Relaxed structures: LiNbO3

In LiNbO3, one Li atom in 8 was replaced by Co or Hg. All runs used one cell of 40 atoms, in which the atoms and the lattice relaxed.

Co substituting for Li in LiNbO3 (R3c), 1 in 8, spin-polarized, relaxed in PBEsol (Quantum ESPRESSO):
{"group": "R3", "cell": {"a": 10.223, "c": 13.9}, "sites": [["Co", "3a", 0, 0, 0.6988], ["Li", "3a", 0, 0, 0.2225], ["Li", "9b", 0.1659, 0.8322, 0.0519], ["Li", "9b", 0.1679, 0.3376, 0.5504], ["Nb", "3a", 0, 0, 0.0028], ["Nb", "3a", 0, 0, 0.4976], ["Nb", "9b", 0.1653, 0.83, 0.837], ["Nb", "9b", 0.1687, 0.3388, 0.3358], ["O", "9b", 0.0193, 0.3501, 0.9361], ["O", "9b", 0.0218, 0.1724, 0.4335], ["O", "9b", 0.0235, 0.851, 0.9386], ["O", "9b", 0.0237, 0.6736, 0.4379], ["O", "9b", 0.1465, 0.6712, 0.9375], ["O", "9b", 0.1532, 0.4833, 0.4378], ["O", "9b", 0.1596, 0.151, 0.6], ["O", "9b", 0.1618, 0.0174, 0.1047]]}

Hg substituting for Li in LiNbO3 (R3c), 1 in 8, relaxed in PBEsol (Quantum ESPRESSO):
{"group": "R3", "cell": {"a": 10.438, "c": 13.828}, "sites": [["Hg", "3a", 0, 0, 0.7561], ["Li", "3a", 0, 0, 0.217], ["Li", "9b", 0.0013, 0.4956, 0.2215], ["Li", "9b", 0.1618, 0.3337, 0.056], ["Nb", "3a", 0, 0, 0.0019], ["Nb", "3a", 0, 0, 0.5052], ["Nb", "9b", 0.0048, 0.5028, 0.0034], ["Nb", "9b", 0.1669, 0.8235, 0.8391], ["O", "9b", 0.0226, 0.6679, 0.4315], ["O", "9b", 0.0269, 0.8566, 0.9287], ["O", "9b", 0.027, 0.169, 0.4345], ["O", "9b", 0.0313, 0.3604, 0.9342], ["O", "9b", 0.1298, 0.456, 0.4361], ["O", "9b", 0.1513, 0.6715, 0.933], ["O", "9b", 0.1607, 0.0211, 0.0975], ["O", "9b", 0.1678, 0.1421, 0.5995]]}
